Relaxed structures: Li2ScInI6

In Li2ScInI6, every Sc atom was replaced by Al, Ga or Lu. Each began in the structure of Li2ScInI6, and the atoms and the lattice relaxed within its symmetry.

Li2AlInI6 (Fm-3m), held on the lattice of Li2ScInI6, relaxed in PBE (VASP):
{"group": "Fm-3m", "cell": {"a": 12.293}, "sites": [["Al", "4a", 0, 0, 0], ["I", "24e", 0, 0, 0.2284], ["In", "4b", 0, 0, 0.5], ["Li", "8c", 0.25, 0.25, 0.25]]}
